Relaxed structures: WMoIr2Co4

In WMoIr2Co4, every Co atom was replaced by Ni or Ru. Each began in the structure of WMoIr2Co4, and the atoms and the lattice relaxed within its symmetry.

WMoIr2Ni4 (Amm2), relaxed in r2SCAN:
{"group": "Amm2", "cell": {"a": 4.249, "b": 5.303, "c": 9.025}, "sites": [["Ir", "4e", 0.5, 0.2453, 0.9166], ["Mo", "2a", 0, 0, 0.3301], ["Ni", "2a", 0, 0, 0.8294], ["Ni", "2b", 0.5, 0, 0.1634], ["Ni", "4d", 0, 0.2483, 0.0898], ["W", "2b", 0.5, 0, 0.6641]]}

WMoIr2Ru4 (Amm2), held on the lattice of WMoIr2Co4, relaxed in PBEsol:
{"group": "Amm2", "cell": {"a": 4.141, "b": 5.263, "c": 9.062}, "sites": [["Ir", "4e", 0.5, 0.2492, 0.9165], ["Mo", "2a", 0, 0, 0.3316], ["Ru", "2a", 0, 0, 0.8344], ["Ru", "2b", 0.5, 0, 0.1663], ["Ru", "4d", 0, 0.2479, 0.084], ["W", "2b", 0.5, 0, 0.6667]]}

WMoIr2Ru4 (Amm2), held on the lattice of WMoIr2Co4, relaxed in r2SCAN:
{"group": "Amm2", "cell": {"a": 4.219, "b": 5.288, "c": 9.086}, "sites": [["Ir", "4e", 0.5, 0.2492, 0.9165], ["Mo", "2a", 0, 0, 0.3315], ["Ru", "2a", 0, 0, 0.8347], ["Ru", "2b", 0.5, 0, 0.1663], ["Ru", "4d", 0, 0.2479, 0.0839], ["W", "2b", 0.5, 0, 0.6667]]}
